Relaxed structures: La2Y2Lu2O9

In La2Y2Lu2O9, every Lu atom was replaced by Al or Sc. Each began in the structure of La2Y2Lu2O9, and the atoms and the lattice relaxed within its symmetry.

La2Y2Al2O9 (P3m1), unstable to distortion according to a learned potential, relaxed in PBE:
{"group": "P3m1", "cell": {"a": 3.626, "c": 17.53}, "sites": [["Al", "1a", 0, 0, 0.2375], ["Al", "1a", 0, 0, 0.9096], ["La", "1a", 0, 0, 0.5764], ["La", "1b", "1/3", "2/3", 0.0741], ["O", "1a", 0, 0, 0.1324], ["O", "1a", 0, 0, 0.4384], ["O", "1a", 0, 0, 0.806], ["O", "1b", "1/3", "2/3", 0.2291], ["O", "1b", "1/3", "2/3", 0.5401], ["O", "1b", "1/3", "2/3", 0.9005], ["O", "1c", "2/3", "1/3", 0.3222], ["O", "1c", "2/3", "1/3", 0.6877], ["O", "1c", "2/3", "1/3", 0.9981], ["Y", "1b", "1/3", "2/3", 0.3891], ["Y", "1b", "1/3", "2/3", 0.759]]}

La2Y2Sc2O9 (P3m1), unstable to distortion according to a learned potential, relaxed in PBE:
{"group": "P3m1", "cell": {"a": 3.696, "c": 17.612}, "sites": [["La", "1a", 0, 0, 0.5804], ["La", "1b", "1/3", "2/3", 0.0782], ["O", "1a", 0, 0, 0.1278], ["O", "1a", 0, 0, 0.4413], ["O", "1a", 0, 0, 0.7962], ["O", "1b", "1/3", "2/3", 0.225], ["O", "1b", "1/3", "2/3", 0.5409], ["O", "1b", "1/3", "2/3", 0.8907], ["O", "1c", "2/3", "1/3", 0.3272], ["O", "1c", "2/3", "1/3", 0.6806], ["O", "1c", "2/3", "1/3", 0.9958], ["Sc", "1a", 0, 0, 0.2456], ["Sc", "1a", 0, 0, 0.912], ["Y", "1b", "1/3", "2/3", 0.401], ["Y", "1b", "1/3", "2/3", 0.7573]]}

La2Y2Sc2O9 (P3m1), held on the lattice of La2Y2Lu2O9, relaxed in r2SCAN:
{"group": "P3m1", "cell": {"a": 3.726, "c": 17.712}, "sites": [["La", "1a", 0, 0, 0.5795], ["La", "1b", "1/3", "2/3", 0.0785], ["O", "1a", 0, 0, 0.128], ["O", "1a", 0, 0, 0.441], ["O", "1a", 0, 0, 0.7965], ["O", "1b", "1/3", "2/3", 0.2251], ["O", "1b", "1/3", "2/3", 0.5411], ["O", "1b", "1/3", "2/3", 0.8904], ["O", "1c", "2/3", "1/3", 0.3275], ["O", "1c", "2/3", "1/3", 0.6813], ["O", "1c", "2/3", "1/3", 0.9962], ["Sc", "1a", 0, 0, 0.2449], ["Sc", "1a", 0, 0, 0.9113], ["Y", "1b", "1/3", "2/3", 0.4008], ["Y", "1b", "1/3", "2/3", 0.7577]]}

La2Y2Sc2O9 (P3m1), held on the lattice of La2Y2Lu2O9, relaxed in PBE:
{"group": "P3m1", "cell": {"a": 3.743, "c": 17.882}, "sites": [["La", "1a", 0, 0, 0.5792], ["La", "1b", "1/3", "2/3", 0.0781], ["O", "1a", 0, 0, 0.1276], ["O", "1a", 0, 0, 0.4417], ["O", "1a", 0, 0, 0.7966], ["O", "1b", "1/3", "2/3", 0.2245], ["O", "1b", "1/3", "2/3", 0.5422], ["O", "1b", "1/3", "2/3", 0.8902], ["O", "1c", "2/3", "1/3", 0.3282], ["O", "1c", "2/3", "1/3", 0.6818], ["O", "1c", "2/3", "1/3", 0.9972], ["Sc", "1a", 0, 0, 0.2438], ["Sc", "1a", 0, 0, 0.9105], ["Y", "1b", "1/3", "2/3", 0.4009], ["Y", "1b", "1/3", "2/3", 0.7575]]}
